Relaxed structures: NdLaTe6

One point defect at a time was put into a sheet of NdLaTe6: Te vacancy (next to 2 Nd and 4 Te); Nd vacancy; La-on-Nd antisite. The perfect cell has 32 atoms. Its lattice was held, and the atoms relaxed.

A sheet of NdLaTe6, spin-polarized, relaxed in PBEsol:
32
Lattice="8.6966 0 0 0 8.6966 0 0 0 22.318" pbc="T T F"
Te 2.174 0 6.553
Te 6.522 0 6.553
Te 0 2.174 6.553
Te 4.348 2.174 6.553
Te 2.174 4.348 6.553
Te 6.522 4.348 6.553
Te 0 6.522 6.553
Te 4.348 6.522 6.553
Nd 0 0 9.056
Nd 4.348 0 9.056
Nd 0 4.348 9.056
Nd 4.348 4.348 9.056
Te 2.174 2.174 9.9
Te 6.522 2.174 9.9
Te 2.174 6.522 9.9
Te 6.522 6.522 9.9
Te 0 0 12.277
Te 4.348 0 12.277
Te 0 4.348 12.277
Te 4.348 4.348 12.277
La 2.174 2.174 13.222
La 6.522 2.174 13.222
La 2.174 6.522 13.222
La 6.522 6.522 13.222
Te 2.174 0 15.774
Te 6.522 0 15.774
Te 0 2.174 15.774
Te 4.348 2.174 15.774
Te 2.174 4.348 15.774
Te 6.522 4.348 15.774
Te 0 6.522 15.774
Te 4.348 6.522 15.774

A neutral Te vacancy (next to 2 Nd and 4 Te) in a sheet of NdLaTe6, 32-atom cell, spin-polarized, relaxed in PBEsol:
31
Lattice="8.6966 0 0 0 8.6966 0 0 0 22.318" pbc="T T F"
Te 4.348 2.174 6.53
Te 0 6.522 6.539
Te 4.348 6.522 6.48
Te 2.192 4.361 6.585
Te 6.505 4.361 6.585
Te 2.192 8.684 6.585
Te 6.505 8.684 6.585
Nd 4.348 -0.001 9.066
Nd 4.348 4.349 9.066
Nd 0 4.415 9.092
Nd 0 8.63 9.092
Te 2.125 2.174 9.842
Te 6.572 2.174 9.842
Te 2.198 6.522 9.92
Te 6.498 6.522 9.92
Te 4.348 0.011 12.276
Te 4.348 4.338 12.276
Te 0 4.357 12.284
Te 0 8.688 12.284
La 2.171 2.174 13.214
La 6.526 2.174 13.214
La 2.18 6.522 13.236
La 6.517 6.522 13.236
Te 2.174 0.003 15.773
Te 6.522 0.003 15.773
Te 0 2.174 15.765
Te 4.348 2.174 15.764
Te 2.174 4.345 15.773
Te 6.522 4.345 15.773
Te 0 6.522 15.781
Te 4.348 6.522 15.783
